Relaxed structures: Na2Li2TeSe

One point defect at a time was put into Na2Li2TeSe: Na vacancy (next to 6 Li, 3 Se and 1 Te); Te vacancy; Se vacancy. The perfect cell has 24 atoms. Its lattice was held, and the atoms relaxed.

A neutral Na vacancy (next to 6 Li, 3 Se and 1 Te) in Na2Li2TeSe (R3m), 24-atom cell, spin-polarized, relaxed in PBEsol (GPAW):
{"group": "R3m", "cell": {"a": 9.446, "c": 23.056}, "sites": [["Li", "3a", 0, 0, 0.1466], ["Li", "3a", 0, 0, 0.6206], ["Li", "9b", 0.1683, 0.3367, 0.9463], ["Li", "9b", 0.1936, 0.3872, 0.4722], ["Na", "3a", 0, 0, 0.3891], ["Na", "9b", 0.1705, 0.3411, 0.2017], ["Na", "9b", 0.1796, 0.3592, 0.7112], ["Se", "3a", 0, 0, 0.5078], ["Se", "9b", 0.1721, 0.3443, 0.8326], ["Te", "3a", 0, 0, 0.9731], ["Te", "9b", 0.0002, 0.5001, 0.0003]]}

A neutral Te vacancy in Na2Li2TeSe (R3m), 24-atom cell, relaxed in PBEsol (GPAW):
{"group": "R3m", "cell": {"a": 9.446, "c": 23.056}, "sites": [["Li", "3a", 0, 0, 0.1475], ["Li", "3a", 0, 0, 0.6217], ["Li", "9b", 0.181, 0.3619, 0.4603], ["Li", "9b", 0.1898, 0.3796, 0.9484], ["Na", "3a", 0, 0, 0.3845], ["Na", "3a", 0, 0, 0.8946], ["Na", "9b", 0.1727, 0.3454, 0.2011], ["Na", "9b", 0.197, 0.3941, 0.7058], ["Se", "3a", 0, 0, 0.5027], ["Se", "9b", 0.1667, 0.3334, 0.8344], ["Te", "9b", 0.169, 0.338, 0.3334]]}

A neutral Se vacancy in Na2Li2TeSe (R3m), 24-atom cell, relaxed in PBEsol (GPAW):
{"group": "R3m", "cell": {"a": 9.446, "c": 23.056}, "sites": [["Li", "3a", 0, 0, 0.1374], ["Li", "3a", 0, 0, 0.6348], ["Li", "9b", 0.17, 0.34, 0.4521], ["Li", "9b", 0.1921, 0.3841, 0.9565], ["Na", "3a", 0, 0, 0.3753], ["Na", "3a", 0, 0, 0.8985], ["Na", "9b", 0.1703, 0.3407, 0.2122], ["Na", "9b", 0.1883, 0.3766, 0.6975], ["Se", "9b", 0.0032, 0.5016, 0.0008], ["Te", "3a", 0, 0, 0.4997], ["Te", "9b", 0.0042, 0.5021, 0.4984]]}
